Relaxed structures: V2Ni3

Films of V2Ni3 were cut with (001), (100) or (110) faces. Each has the bulk's composition, and bare surfaces. Indices refer to the conventional cell of the ordered crystal (Cmcm). On the hexagonal axes of the simpler crystal in which V and Ni aren't told apart, (001) is of the type {0001}, (100) is of the type {11-20} and (110) is of the type {21-30}. The in-plane lattice was held at the bulk's, and all atoms relaxed.

The (001) surface of V2Ni3 (Cmcm), 8.2 Å film, spin-polarized, relaxed in r2SCAN:
20
Lattice="6.7344 0.0139 0 -1.4357 4.1426 0 0 0 19.1264" pbc="T T F"
Ni 3.894 0.5 6.52
Ni -0.446 1.286 6.541
Ni 1.931 2.139 6.52
V 4.295 2.913 6.488
V 0.122 3.787 6.488
V 5.18 0.391 8.51
V 0.987 1.258 8.51
Ni 3.351 1.992 8.543
Ni -0.98 2.828 8.542
Ni 1.434 3.648 8.543
Ni 3.865 0.509 10.584
Ni -0.456 1.315 10.584
Ni 1.948 2.165 10.584
V 4.311 2.899 10.617
V 0.118 3.766 10.617
V 5.177 0.369 12.638
V 1.004 1.243 12.638
Ni 3.368 2.017 12.606
Ni -0.99 2.857 12.586
Ni 1.405 3.657 12.606

The (100) surface of V2Ni3 (Cmcm), 12.6 Å film, spin-polarized, relaxed in r2SCAN:
20
Lattice="4.3843 0 0 0 4.1168 0 0 0 24.4192" pbc="T T F"
Ni 0.847 1.029 6.492
Ni 3.537 3.088 6.492
V 3.095 1.029 7.696
V 1.29 3.088 7.696
Ni 0.764 1.029 9.047
Ni 3.621 3.088 9.047
V 3.05 1.029 10.349
V 1.334 3.088 10.349
Ni 0.765 1.029 11.598
Ni 3.619 3.088 11.598
Ni 2.957 1.029 12.821
Ni 1.427 3.088 12.821
V 0.858 1.029 14.071
V 3.526 3.088 14.071
Ni 2.956 1.029 15.372
Ni 1.428 3.088 15.372
V 0.902 1.029 16.723
V 3.482 3.088 16.723
Ni 3.039 1.029 17.928
Ni 1.345 3.088 17.928

The (100) surface of V2Ni3 (Cmcm), 12.6 Å film, spin-polarized, relaxed in PBEsol:
20
Lattice="4.3796 0 0 0 4.0843 0 0 0 24.4192" pbc="T T F"
Ni 0.86 1.021 6.514
Ni 3.52 3.063 6.514
V 3.115 1.021 7.691
V 1.265 3.063 7.691
Ni 0.765 1.021 9.069
Ni 3.615 3.063 9.069
V 3.042 1.021 10.364
V 1.338 3.063 10.364
Ni 0.763 1.021 11.604
Ni 3.616 3.063 11.604
Ni 2.953 1.021 12.815
Ni 1.426 3.063 12.815
V 0.852 1.021 14.056
V 3.528 3.063 14.056
Ni 2.955 1.021 15.35
Ni 1.425 3.063 15.35
V 0.925 1.021 16.728
V 3.455 3.063 16.728
Ni 3.05 1.021 17.906
Ni 1.33 3.063 17.906

The (110) surface of V2Ni3 (Cmcm), 8.3 Å film, spin-polarized, relaxed in r2SCAN:
20
Lattice="6.7344 0 0 0 4.1168 0 0 0 20.5382" pbc="T T F"
V 1.671 1.029 6.642
Ni 2.942 3.088 6.712
V 5.796 1.029 7.479
Ni 0.478 3.088 7.458
Ni 3.446 1.029 8.134
Ni 4.822 3.088 8.269
Ni 0.979 1.029 8.932
V 2.432 3.088 8.971
Ni 5.311 1.029 9.765
V 6.646 3.088 9.86
V 2.977 1.029 10.679
Ni 4.312 3.088 10.773
V 0.456 1.029 11.567
Ni 1.91 3.088 11.606
Ni 4.801 1.029 12.269
Ni 6.177 3.088 12.404
Ni 2.41 1.029 13.08
V 3.827 3.088 13.059
Ni 6.681 1.029 13.827
V 1.218 3.088 13.897

The (110) surface of V2Ni3 (Cmcm), 8.3 Å film, spin-polarized, relaxed in PBEsol:
20
Lattice="6.6881 0 0 0 4.0843 0 0 0 20.5382" pbc="T T F"
V 1.648 1.021 6.689
Ni 2.9 3.063 6.716
V 5.734 1.021 7.464
Ni 0.482 3.063 7.472
Ni 3.41 1.021 8.136
Ni 4.778 3.063 8.282
Ni 0.963 1.021 8.921
V 2.416 3.063 8.982
Ni 5.277 1.021 9.766
V 6.596 3.063 9.867
V 2.961 1.021 10.672
Ni 4.28 3.063 10.772
V 0.453 1.021 11.557
Ni 1.905 3.063 11.617
Ni 4.778 1.021 12.256
Ni 6.147 3.063 12.402
Ni 2.387 1.021 13.067
V 3.823 3.063 13.074
Ni 6.657 1.021 13.823
V 1.22 3.063 13.85
